Crystal record: Ta3Te5Se (Cm)

Ta3Te5Se was derived from IrTe2 (C2/m) by replacing 16.7% of the Te by Se in an ordered pattern, then replacing Ir by Ta.

We optimised the atoms and lattice with plane-wave PBE in VASP, keeping the symmetry. For comparison we relaxed it with the machine-learned potential PET-OMat-S and r2SCAN (VASP).

Computing times, on virtual CPUs of a shared server
Method | k-points | One run
PBE (VASP) | 8×6×8 | 4.1 min on 2 CPUs
r2SCAN (VASP) | 8×6×8 | 2.7 min on 8 CPUs
PET-OMat-S | n/a | under 1 s on 1 CPU
One run is the wall time to compute the 9-atom cell from scratch, at fixed geometry with those k-points, plus any analysis of its bands, orbitals and charges, which differs between methods.

The cell's proportions changed by 31% as it relaxed. The density of states is a broadened average over interpolated bands, and can be 20% or more from the value at the Fermi level itself.

data_Ta3Te5Se
_symmetry_space_group_name_H-M 'Cm'
_symmetry_Int_Tables_number 8
_cell_length_a 19.722
_cell_length_b 3.645
_cell_length_c 6.388
_cell_angle_alpha 90
_cell_angle_beta 91.86
_cell_angle_gamma 90
loop_
_atom_site_label
_atom_site_fract_x
_atom_site_fract_y
_atom_site_fract_z
Se1 0.1157 0 0.7465
Te1 0.8848 0 0.2681
Te2 0.2143 0 0.2886
Te3 0.447 0 0.7866
Te4 0.5545 0 0.224
Te5 0.7822 0 0.6927
Ta1 0.0053 0 0.5137
Ta2 0.6805 0 0.9764
Ta3 0.3158 0 0.0034

Method | Formation energy (eV/atom) | Volume per atom (Å³) | Bulk modulus (GPa) | Density of states at E_F (states/eV per atom)
PBE | −0.313 | 25.50 | n/a | 0.55
PET-OMat-S | −0.316 | 25.60 | 49 | n/a
r2SCAN | n/a | 25.59 | n/a | 0.47

It has no band gap in PBE, and the states at the Fermi level are mainly Ta d and Te p.

At 0 K, PET-OMat-S finds no imaginary vibration in a supercell of 72 atoms.